Relaxed structures: SrSi

The outermost plane of Sr on both faces of a (100) film of SrSi was replaced by Ca, Sc or Zr. The film has 16 atoms in its cell. They relaxed, at the in-plane lattice that an earlier step gave it.

A (100) film of SrSi, about 9 Å thick, relaxed in LDA (GPAW):
16
Lattice="11.1482 0 0 0 3.9677 0 0 0 20.0545" pbc="T T F"
Sr 9.424 0.992 6.379
Sr 1.724 2.976 6.379
Si 6.227 0.992 6.774
Si 4.921 2.976 6.774
Si 0.72 0.992 8.64
Si 10.428 2.976 8.64
Sr 3.988 0.992 9.014
Sr 7.16 2.976 9.014
Sr 9.563 0.992 11.041
Sr 1.586 2.976 11.041
Si 6.294 0.992 11.415
Si 4.854 2.976 11.415
Si 0.653 0.992 13.281
Si 10.495 2.976 13.281
Sr 3.85 0.992 13.676
Sr 7.298 2.976 13.676

A (100) film of SrSi, about 9 Å thick, with Ca for the outermost Sr, relaxed in LDA (GPAW):
16
Lattice="11.1482 0 0 0 3.9677 0 0 0 20.2969" pbc="T T F"
Ca 9.465 0.992 6.755
Ca 1.683 2.976 6.755
Si 6.239 0.992 6.868
Si 4.909 2.976 6.868
Si 0.728 0.992 8.788
Si 10.42 2.976 8.788
Sr 3.984 0.992 9.116
Sr 7.164 2.976 9.116
Sr 9.558 0.992 11.181
Sr 1.59 2.976 11.181
Si 6.302 0.992 11.509
Si 4.846 2.976 11.509
Si 0.665 0.992 13.429
Si 10.483 2.976 13.429
Ca 3.891 0.992 13.542
Ca 7.257 2.976 13.542

A (100) film of SrSi, about 9 Å thick, with Sc for the outermost Sr, relaxed in LDA (GPAW):
16
Lattice="11.1482 0 0 0 3.9677 0 0 0 20.2969" pbc="T T F"
Si 6.255 0.992 6.812
Si 4.893 2.976 6.812
Sc 9.765 0.992 7.149
Sc 1.383 2.976 7.149
Si 0.796 0.992 8.89
Si 10.353 2.976 8.89
Sr 3.935 0.992 9.038
Sr 7.213 2.976 9.038
Sr 9.509 0.992 11.259
Sr 1.639 2.976 11.259
Si 6.37 0.992 11.407
Si 4.778 2.976 11.407
Sc 4.191 0.992 13.147
Sc 6.957 2.976 13.147
Si 0.681 0.992 13.485
Si 10.467 2.976 13.485

A (100) film of SrSi, about 9 Å thick, with Zr for the outermost Sr, relaxed in LDA (GPAW):
16
Lattice="11.1482 0 0 0 3.9677 0 0 0 20.2969" pbc="T T F"
Si 6.245 0.992 6.701
Si 4.903 2.976 6.701
Zr 9.981 0.992 7.237
Zr 1.168 2.976 7.237
Sr 3.9 0.992 8.911
Sr 7.248 2.976 8.911
Si 0.809 0.992 9.058
Si 10.339 2.976 9.058
Si 6.383 0.992 11.239
Si 4.765 2.976 11.239
Sr 9.474 0.992 11.386
Sr 1.674 2.976 11.386
Zr 4.407 0.992 13.059
Zr 6.742 2.976 13.059
Si 0.671 0.992 13.596
Si 10.477 2.976 13.596
